Relaxed structures: La4HfZrO10

In La4HfZrO10, every Hf atom was replaced by Ti, Ge or Nb. Each began in the structure of La4HfZrO10, and the atoms and the lattice relaxed within its symmetry.

La4HfZrO10 (Amm2), relaxed in PBEsol (VASP):
{"group": "Amm2", "cell": {"a": 11.072, "b": 4.177, "c": 11.943}, "sites": [["Hf", "2a", 0, 0, 0.8302], ["La", "4c", 0.1774, 0, 0.1387], ["La", "4c", 0.3204, 0, 0.8609], ["O", "2a", 0, 0, 0.2828], ["O", "2b", 0.5, 0, 0.7211], ["O", "4c", 0.1294, 0, 0.9496], ["O", "4c", 0.1534, 0, 0.7192], ["O", "4c", 0.3425, 0, 0.2801], ["O", "4c", 0.3693, 0, 0.0498], ["Zr", "2b", 0.5, 0, 0.1695]]}

La4TiZrO10 (Amm2), unstable to distortion according to a learned potential, relaxed in PBEsol (VASP):
{"group": "Amm2", "cell": {"a": 10.892, "b": 4.158, "c": 11.859}, "sites": [["La", "4c", 0.1702, 0, 0.1408], ["La", "4c", 0.3171, 0, 0.8596], ["O", "2a", 0, 0, 0.2897], ["O", "2b", 0.5, 0, 0.7199], ["O", "4c", 0.1216, 0, 0.9457], ["O", "4c", 0.1468, 0, 0.7202], ["O", "4c", 0.3396, 0, 0.2788], ["O", "4c", 0.3659, 0, 0.049], ["Ti", "2a", 0, 0, 0.8346], ["Zr", "2b", 0.5, 0, 0.1676]]}

La4GeZrO10 (Amm2), unstable to distortion according to a learned potential, relaxed in PBEsol (VASP):
{"group": "Amm2", "cell": {"a": 10.833, "b": 4.159, "c": 11.824}, "sites": [["Ge", "2a", 0, 0, 0.8347], ["La", "4c", 0.1675, 0, 0.1398], ["La", "4c", 0.3161, 0, 0.8602], ["O", "2a", 0, 0, 0.2923], ["O", "2b", 0.5, 0, 0.7188], ["O", "4c", 0.1213, 0, 0.9455], ["O", "4c", 0.1343, 0, 0.7215], ["O", "4c", 0.3383, 0, 0.2779], ["O", "4c", 0.3652, 0, 0.0484], ["Zr", "2b", 0.5, 0, 0.1677]]}

La4NbZrO10 (Amm2), relaxed in PBEsol (VASP):
{"group": "Amm2", "cell": {"a": 10.994, "b": 4.146, "c": 11.966}, "sites": [["La", "4c", 0.1747, 0, 0.1383], ["La", "4c", 0.3208, 0, 0.8604], ["Nb", "2a", 0, 0, 0.8299], ["O", "2a", 0, 0, 0.292], ["O", "2b", 0.5, 0, 0.72], ["O", "4c", 0.1247, 0, 0.9471], ["O", "4c", 0.1549, 0, 0.7211], ["O", "4c", 0.3415, 0, 0.2785], ["O", "4c", 0.3668, 0, 0.0497], ["Zr", "2b", 0.5, 0, 0.168]]}

La4GeZrO10 (Amm2), held on the lattice of La4HfZrO10, relaxed in r2SCAN (VASP):
{"group": "Amm2", "cell": {"a": 11.154, "b": 4.198, "c": 12.013}, "sites": [["Ge", "2a", 0, 0, 0.8345], ["La", "4c", 0.1677, 0, 0.1407], ["La", "4c", 0.3142, 0, 0.8612], ["O", "2a", 0, 0, 0.2902], ["O", "2b", 0.5, 0, 0.7193], ["O", "4c", 0.1199, 0, 0.9433], ["O", "4c", 0.1322, 0, 0.7218], ["O", "4c", 0.3384, 0, 0.2779], ["O", "4c", 0.3663, 0, 0.0496], ["Zr", "2b", 0.5, 0, 0.1669]]}

La4GeZrO10 (Amm2), held on the lattice of La4HfZrO10, relaxed in PBEsol (VASP):
{"group": "Amm2", "cell": {"a": 11.072, "b": 4.177, "c": 11.943}, "sites": [["Ge", "2a", 0, 0, 0.835], ["La", "4c", 0.169, 0, 0.1405], ["La", "4c", 0.3147, 0, 0.8606], ["O", "2a", 0, 0, 0.289], ["O", "2b", 0.5, 0, 0.7203], ["O", "4c", 0.121, 0, 0.9446], ["O", "4c", 0.1346, 0, 0.722], ["O", "4c", 0.3382, 0, 0.2774], ["O", "4c", 0.3662, 0, 0.0491], ["Zr", "2b", 0.5, 0, 0.1672]]}
